Monoclinic Ti2VCr2N5 from first principles

Ti2VCr2N5 was derived from Ti3Cr2N5 (C2/m; itself made from TiN by substitution) by replacing 33.3% of the Ti by V in an ordered pattern.

The DFT code relaxed the cell in PBEsol, with the DFT code's soft PAW datasets, plane waves to 420 eV, Gaussian smearing of 0.1 eV. A copy was also relaxed with the machine-learned potential PET-OMat-S.

Computing times, on virtual CPUs of a shared Intel Xeon (Granite Rapids) server
Method | k-points | One run
PBEsol | 10×10×10 | 2.5 min on 8 CPUs
PET-OMat-S | n/a | under 1 s on 1 CPU
One run is the wall time to compute the 10-atom cell from scratch, at fixed geometry with those k-points, plus any analysis of its bands, orbitals and charges, which differs between methods.

Bulk Ti2VCr2N5 was computed with parallel spins. At its relaxed geometry under PBEsol, the lower of two antiparallel starts ends about 40 meV per magnetic atom higher, and no other order was tried.

{"space_group": "Cm (No. 8)", "abc_angstrom": [9.657, 2.938, 7.091], "angles": [90, 119.18, 90], "sites": [["N", "2a", 0.7984, 0, 0.19], ["N", "2a", 0.0007, 0, 0.0011], ["N", "2a", 0.2015, 0, 0.8117], ["N", "2a", 0.3975, 0, 0.596], ["N", "2a", 0.6037, 0, 0.4023], ["V", "2a", 0.1845, 0, 0.2866], ["Ti", "2a", 0.807, 0, 0.7135], ["Ti", "2a", 0.9964, 0, 0.4928], ["Cr", "2a", 0.4082, 0, 0.1131], ["Cr", "2a", 0.6022, 0, 0.893]]}

Property | Method and value
Formation energy (eV/atom) | PET-OMat-S gives −1.099
Volume per atom (Å³) | PET-OMat-S gives 9.13
Bulk modulus (GPa) | PET-OMat-S gives 228

r2SCAN in a DFT program has no result, as it didn't converge within the allowed steps. The hybrid HSEsol in a DFT program has no result, as its electronic state failed the program's own checks.

At 0 K, PET-OMat-S finds no imaginary vibration in a supercell of 40 atoms.